Relaxed structures: Si3C2Ge

One point defect at a time was put into Si3C2Ge: C vacancy (site 2 of 3); Si vacancy (next to 3 C and 1 Ge); C-on-Ge antisite. The perfect cell has 36 atoms. Its lattice was held, and the atoms relaxed.

A neutral C vacancy (site 2 of 3) in Si3C2Ge (C2), 36-atom cell, relaxed in PBE (GPAW):
35
Lattice="3.1934 -2.3855 6.4205 -2.1696 4.7709 6.4408 -5.3631 -7.1564 0.0204" pbc="T T T"
Si -3.828 -4.912 0.397
C -2.23 -3.892 1.031
Si -0.557 -0.536 1.482
Ge -4.245 -6.267 2.181
Si -2.533 -2.645 2.49
C -0.98 -1.656 3.066
Si 0.257 -3.039 3.698
Si -4.99 -5.057 3.986
Ge 2.015 -1.695 4.307
Ge -3.187 -3.622 4.507
Ge -3.063 0.521 4.493
Si -1.082 -0.705 4.873
Si -1.528 -5.216 4.962
C 0.04 -4.055 5.369
C 0.066 0.863 5.416
C -5.569 -1.545 5.482
Si -3.735 -7.356 6.047
Si -3.738 2.094 6.051
C -2.215 -6.286 6.44
Si -4.029 -2.428 6.364
C -2.125 3.144 6.444
Si -0.314 -2.455 6.508
Si -0.565 2.064 6.852
C 1.25 -1.593 7.395
C -4.4 -4.022 7.51
Si -2.9 -5.247 7.963
Si -3.239 -0.675 8.003
Ge -1.211 -3.699 8.337
Ge -1.179 0.407 8.365
Si 0.833 -0.601 9.03
Si -4.64 -2.866 9.071
C -3.258 -6.378 9.671
C -3.352 -1.591 9.814
Si -1.941 -2.802 10.367
Si -3.704 -5.317 11.373

A neutral Si vacancy (next to 3 C and 1 Ge) in Si3C2Ge (C2), 36-atom cell, relaxed in PBE (GPAW):
35
Lattice="3.1934 -2.3855 6.4205 -2.1696 4.7709 6.4408 -5.3631 -7.1564 0.0204" pbc="T T T"
Si -3.686 -4.959 0.457
C -2.117 -3.837 0.987
Si -0.619 -0.495 1.554
Ge -4.207 -6.342 2.206
Si -2.431 -2.736 2.537
C -1.026 -1.587 3.203
Si 0.193 -3.056 3.669
Si -5.085 -5.162 3.964
Ge -3.196 -3.885 4.375
Si -1.436 -0.418 4.865
Si -1.483 -5.289 4.994
C -0.033 -3.943 5.428
C -5.353 -1.545 5.55
C 0.004 0.814 5.468
Si -3.75 -7.431 5.977
Si -3.701 -2.491 6.141
Si -3.731 2.199 6.058
C -2.151 -6.391 6.446
C -2.067 -1.411 6.447
C -2.049 3.092 6.586
Si -0.485 -2.511 6.773
Si -0.346 1.968 7.025
C 1.116 -1.512 7.376
C -4.179 -3.944 7.469
Si -2.794 -5.298 7.967
Ge -2.672 -0.201 8.258
Ge -1.095 -3.874 8.521
Si 0.65 -0.095 8.721
Si -4.503 -2.851 9.045
C -3.225 -6.347 9.672
C -3.24 -1.619 9.826
Si -1.855 -2.806 10.413
Ge -0.021 -1.402 10.586
Ge -0.045 2.971 10.674
Si -3.556 -5.341 11.466

A neutral C-on-Ge antisite in Si3C2Ge (C2), 36-atom cell, relaxed in PBE (GPAW):
36
Lattice="3.1934 -2.3855 6.4205 -2.1696 4.7709 6.4408 -5.3631 -7.1564 0.0204" pbc="T T T"
Si -3.842 -5.148 0.61
Si -0.458 -0.377 1.549
C -4.338 -6.362 2.07
Si -2.366 -2.807 2.556
C -1.007 -1.556 3.204
Si -4.963 -5.366 3.65
Si 0.271 -2.853 3.916
Ge -3.224 -4.003 4.318
Si -1.487 -0.522 4.903
Si -1.484 -5.313 4.997
C -0.012 0.801 5.336
C -0.055 -3.973 5.498
C -5.465 -1.578 5.556
Si -3.768 -7.397 6.047
Si -3.805 -2.606 6.045
Si -3.798 2.172 6.106
C -2.151 -1.598 6.423
C -2.167 -6.398 6.52
C -2.151 3.242 6.468
Si -0.532 2.18 6.749
Si -0.522 -2.608 6.863
C -4.355 -3.885 7.43
C 1.168 -1.572 7.417
C -4.323 0.752 7.473
Si -2.868 -5.274 7.985
Si -2.865 -0.542 7.955
Ge -1.089 0.795 8.505
Ge -1.098 -3.962 8.622
Si -4.896 -2.661 8.916
Si 0.78 -0.46 8.952
C -3.179 -6.459 9.621
C -3.385 -1.61 9.639
Si -2.027 -2.812 10.391
Ge -5.385 -3.979 10.721
Ge -0.09 -1.58 10.761
Si -3.62 -5.325 11.342
